Relaxed structures: NbSn2Se2S4

Biaxial strain was applied to NbSn2Se2S4 in the (001) plane. Positive strain is tensile. Indices refer to the conventional cell of the ordered crystal (C2/m). The atoms and the rest of the lattice relaxed, so that the only stress is the imposed one.

NbSn2Se2S4 (C2/m), -1.5% biaxial strain in the (001) plane, relaxed in r2SCAN+D3(BJ):
{"group": "C2/m", "cell": {"a": 13.411, "b": 3.543, "c": 8.905, "beta": 103.12}, "sites": [["Nb", "2c", 0, 0, 0.5], ["S", "4i", 0.1343, 0.5, 0.5315], ["S", "4i", 0.1932, 0.5, 0.1365], ["Se", "4i", 0.0158, 0, 0.7962], ["Sn", "4i", 0.1694, 0.5, 0.8337]]}

NbSn2Se2S4 (C2/m), -1.5% biaxial strain in the (001) plane, relaxed in rVV10:
{"group": "C2/m", "cell": {"a": 13.269, "b": 3.617, "c": 8.99, "beta": 100.8}, "sites": [["Nb", "2c", 0, 0, 0.5], ["S", "4i", 0.1346, 0.5, 0.5262], ["S", "4i", 0.1898, 0.5, 0.1403], ["Se", "4i", 0.0102, 0, 0.7956], ["Sn", "4i", 0.1694, 0.5, 0.8335]]}

NbSn2Se2S4 (C2/m), -1.5% biaxial strain in the (001) plane, relaxed in r2SCAN+D3(BJ)-ATM:
{"group": "C2/m", "cell": {"a": 13.506, "b": 3.546, "c": 8.947, "beta": 103.55}, "sites": [["Nb", "2c", 0, 0, 0.5], ["S", "4i", 0.1336, 0.5, 0.5325], ["S", "4i", 0.194, 0.5, 0.1358], ["Se", "4i", 0.0164, 0, 0.7954], ["Sn", "4i", 0.1694, 0.5, 0.8338]]}

NbSn2Se2S4 (C2/m), -1.5% biaxial strain in the (001) plane, relaxed in HSE06+D3(BJ):
{"group": "C2/m", "cell": {"a": 12.989, "b": 3.492, "c": 8.671, "beta": 101.5}, "sites": [["Nb", "2c", 0, 0, 0.5], ["S", "4i", 0.1377, 0.5, 0.5264], ["S", "4i", 0.1897, 0.5, 0.1389], ["Se", "4i", 0.0135, 0, 0.7994], ["Sn", "4i", 0.1703, 0.5, 0.8315]]}

NbSn2Se2S4 (C2/m), -0.75% biaxial strain in the (001) plane, relaxed in r2SCAN+D3(BJ):
{"group": "C2/m", "cell": {"a": 13.513, "b": 3.57, "c": 8.876, "beta": 103.27}, "sites": [["Nb", "2c", 0, 0, 0.5], ["S", "4i", 0.1329, 0.5, 0.5308], ["S", "4i", 0.1946, 0.5, 0.1375], ["Se", "4i", 0.017, 0, 0.7973], ["Sn", "4i", 0.1694, 0.5, 0.8338]]}

NbSn2Se2S4 (C2/m), -0.75% biaxial strain in the (001) plane, relaxed in rVV10:
{"group": "C2/m", "cell": {"a": 13.37, "b": 3.645, "c": 8.958, "beta": 100.95}, "sites": [["Nb", "2c", 0, 0, 0.5], ["S", "4i", 0.1331, 0.5, 0.5256], ["S", "4i", 0.1912, 0.5, 0.1413], ["Se", "4i", 0.0111, 0, 0.7966], ["Sn", "4i", 0.1693, 0.5, 0.8338]]}

NbSn2Se2S4 (C2/m), -0.75% biaxial strain in the (001) plane, relaxed in r2SCAN+D3(BJ)-ATM:
{"group": "C2/m", "cell": {"a": 13.609, "b": 3.573, "c": 8.917, "beta": 103.71}, "sites": [["Nb", "2c", 0, 0, 0.5], ["S", "4i", 0.1322, 0.5, 0.5318], ["S", "4i", 0.1954, 0.5, 0.1368], ["Se", "4i", 0.0176, 0, 0.7965], ["Sn", "4i", 0.1693, 0.5, 0.8339]]}

NbSn2Se2S4 (C2/m), -0.75% biaxial strain in the (001) plane, relaxed in HSE06+D3(BJ):
{"group": "C2/m", "cell": {"a": 13.088, "b": 3.518, "c": 8.648, "beta": 101.68}, "sites": [["Nb", "2c", 0, 0, 0.5], ["S", "4i", 0.1363, 0.5, 0.5259], ["S", "4i", 0.1911, 0.5, 0.1398], ["Se", "4i", 0.0146, 0, 0.8003], ["Sn", "4i", 0.1701, 0.5, 0.8318]]}

NbSn2Se2S4 (C2/m), +0.75% biaxial strain in the (001) plane, relaxed in r2SCAN+D3(BJ):
{"group": "C2/m", "cell": {"a": 13.717, "b": 3.624, "c": 8.824, "beta": 103.62}, "sites": [["Nb", "2c", 0, 0, 0.5], ["S", "4i", 0.13, 0.5, 0.5295], ["S", "4i", 0.1973, 0.5, 0.1392], ["Se", "4i", 0.0194, 0, 0.7991], ["Sn", "4i", 0.1693, 0.5, 0.834]]}

NbSn2Se2S4 (C2/m), +0.75% biaxial strain in the (001) plane, relaxed in rVV10:
{"group": "C2/m", "cell": {"a": 13.571, "b": 3.7, "c": 8.896, "beta": 101.28}, "sites": [["Nb", "2c", 0, 0, 0.5], ["S", "4i", 0.1304, 0.5, 0.5246], ["S", "4i", 0.1938, 0.5, 0.143], ["Se", "4i", 0.0133, 0, 0.7982], ["Sn", "4i", 0.1692, 0.5, 0.8341]]}

NbSn2Se2S4 (C2/m), +0.75% biaxial strain in the (001) plane, relaxed in r2SCAN+D3(BJ)-ATM:
{"group": "C2/m", "cell": {"a": 13.814, "b": 3.627, "c": 8.862, "beta": 104.03}, "sites": [["Nb", "2c", 0, 0, 0.5], ["S", "4i", 0.1293, 0.5, 0.5303], ["S", "4i", 0.198, 0.5, 0.1385], ["Se", "4i", 0.0201, 0, 0.7984], ["Sn", "4i", 0.1693, 0.5, 0.8341]]}

NbSn2Se2S4 (C2/m), +0.75% biaxial strain in the (001) plane, relaxed in HSE06+D3(BJ):
{"group": "C2/m", "cell": {"a": 13.286, "b": 3.571, "c": 8.609, "beta": 102.12}, "sites": [["Nb", "2c", 0, 0, 0.5], ["S", "4i", 0.1335, 0.5, 0.5252], ["S", "4i", 0.1937, 0.5, 0.1411], ["Se", "4i", 0.0169, 0, 0.8017], ["Sn", "4i", 0.17, 0.5, 0.832]]}

NbSn2Se2S4 (C2/m), +1.5% biaxial strain in the (001) plane, relaxed in r2SCAN+D3(BJ):
{"group": "C2/m", "cell": {"a": 13.819, "b": 3.651, "c": 8.802, "beta": 103.83}, "sites": [["Nb", "2c", 0, 0, 0.5], ["S", "4i", 0.1287, 0.5, 0.529], ["S", "4i", 0.1986, 0.5, 0.1399], ["Se", "4i", 0.0206, 0, 0.7998], ["Sn", "4i", 0.1693, 0.5, 0.8341]]}

NbSn2Se2S4 (C2/m), +1.5% biaxial strain in the (001) plane, relaxed in rVV10:
{"group": "C2/m", "cell": {"a": 13.672, "b": 3.727, "c": 8.868, "beta": 101.48}, "sites": [["Nb", "2c", 0, 0, 0.5], ["S", "4i", 0.129, 0.5, 0.5241], ["S", "4i", 0.1951, 0.5, 0.1436], ["Se", "4i", 0.0144, 0, 0.799], ["Sn", "4i", 0.1692, 0.5, 0.8341]]}

NbSn2Se2S4 (C2/m), +1.5% biaxial strain in the (001) plane, relaxed in r2SCAN+D3(BJ)-ATM:
{"group": "C2/m", "cell": {"a": 13.918, "b": 3.654, "c": 8.839, "beta": 104.24}, "sites": [["Nb", "2c", 0, 0, 0.5], ["S", "4i", 0.128, 0.5, 0.5297], ["S", "4i", 0.1993, 0.5, 0.1393], ["Se", "4i", 0.0213, 0, 0.7992], ["Sn", "4i", 0.1692, 0.5, 0.8342]]}

NbSn2Se2S4 (C2/m), +1.5% biaxial strain in the (001) plane, relaxed in HSE06+D3(BJ):
{"group": "C2/m", "cell": {"a": 13.385, "b": 3.598, "c": 8.59, "beta": 102.34}, "sites": [["Nb", "2c", 0, 0, 0.5], ["S", "4i", 0.1321, 0.5, 0.5248], ["S", "4i", 0.195, 0.5, 0.1417], ["Se", "4i", 0.018, 0, 0.8024], ["Sn", "4i", 0.17, 0.5, 0.8322]]}

NbSn2Se2S4 (C2/m), +1.5% biaxial strain in the (001) plane, other dimensions held, relaxed in r2SCAN+D3(BJ):
{"group": "C2/m", "cell": {"a": 13.819, "b": 3.651, "c": 8.855, "beta": 103.59}, "sites": [["Nb", "2c", 0, 0, 0.5], ["S", "4i", 0.1286, 0.5, 0.5299], ["S", "4i", 0.1985, 0.5, 0.1391], ["Se", "4i", 0.0203, 0, 0.7985], ["Sn", "4i", 0.1693, 0.5, 0.8341]]}

NbSn2Se2S4 (C2/m), +1.5% biaxial strain in the (001) plane, other dimensions held, relaxed in rVV10:
{"group": "C2/m", "cell": {"a": 13.673, "b": 3.727, "c": 8.929, "beta": 101.25}, "sites": [["Nb", "2c", 0, 0, 0.5], ["S", "4i", 0.1289, 0.5, 0.5249], ["S", "4i", 0.1949, 0.5, 0.1426], ["Se", "4i", 0.0142, 0, 0.7976], ["Sn", "4i", 0.1692, 0.5, 0.8343]]}

NbSn2Se2S4 (C2/m), +1.5% biaxial strain in the (001) plane, other dimensions held, relaxed in r2SCAN+D3(BJ)-ATM:
{"group": "C2/m", "cell": {"a": 13.918, "b": 3.654, "c": 8.894, "beta": 103.99}, "sites": [["Nb", "2c", 0, 0, 0.5], ["S", "4i", 0.1279, 0.5, 0.5307], ["S", "4i", 0.1993, 0.5, 0.1384], ["Se", "4i", 0.021, 0, 0.7978], ["Sn", "4i", 0.1692, 0.5, 0.8342]]}

NbSn2Se2S4 (C2/m), +1.5% biaxial strain in the (001) plane, other dimensions held, relaxed in HSE06+D3(BJ):
{"group": "C2/m", "cell": {"a": 13.385, "b": 3.598, "c": 8.634, "beta": 102.05}, "sites": [["Nb", "2c", 0, 0, 0.5], ["S", "4i", 0.132, 0.5, 0.5256], ["S", "4i", 0.1952, 0.5, 0.1412], ["Se", "4i", 0.0177, 0, 0.8012], ["Sn", "4i", 0.1699, 0.5, 0.8323]]}
